In2GaSb3 (Cm)

In2GaSb3 was derived from In2GaN3 (Cm; itself made from InN by substitution) by replacing N by Sb.

We optimised the atoms and lattice with plane-wave PBE, keeping the symmetry. For comparison we relaxed it with the machine-learned potential MACE-MPA-0.

Computing times, on virtual CPUs of a shared Intel Xeon (Granite Rapids) server
Method | k-points | One run
PBE | 6×6×3 | 3.5 min on 2 CPUs
r2SCAN+D3(BJ) | 6×6×3 | 4.6 min on 8 CPUs
HSEsol | 3×3×2 | 4.8 min on 4 CPUs
MACE-MPA-0 | n/a | under 1 s on 1 CPU
One run is the wall time to compute the 12-atom cell from scratch, at fixed geometry with those k-points, plus any analysis of its bands, orbitals and charges, which differs between methods.

Property | PBE | MACE-MPA-0
Formation energy (eV/atom) | −0.112 | −0.131
Volume per atom (Å³) | 34.26 | 33.83
Bulk modulus (GPa) | 39 | 43
Highest TO phonon at Γ (cm⁻¹) | 194 | 194

It has no band gap in PBE.

At 0 K, PBE finds no imaginary vibration at the zone centre.

The crystal is monoclinic (Cm). Its primitive cell in POSCAR format:
In2GaSb3
1.0
0 -4.5805 0
-2.2478 2.2902 -8.224
10.9397 0 0.0935
Sb Ga In
6 2 4
Direct
0.8409 0.6818 0.8267
0.2326 0.4652 0.0892
0.524 0.0481 0.1582
0.9035 0.807 0.4313
0.1787 0.3573 0.4707
0.5745 0.149 0.7699
0.7198 0.4396 0.9466
0.1147 0.2294 0.2162
0.3905 0.781 0.2732
0.7767 0.5533 0.5556
0.0594 0.1189 0.61
0.4447 0.8894 0.8923

In has 4 Sb at 2.84 to 2.89 Å; Ga has 4 Sb at 2.70 to 2.75 Å.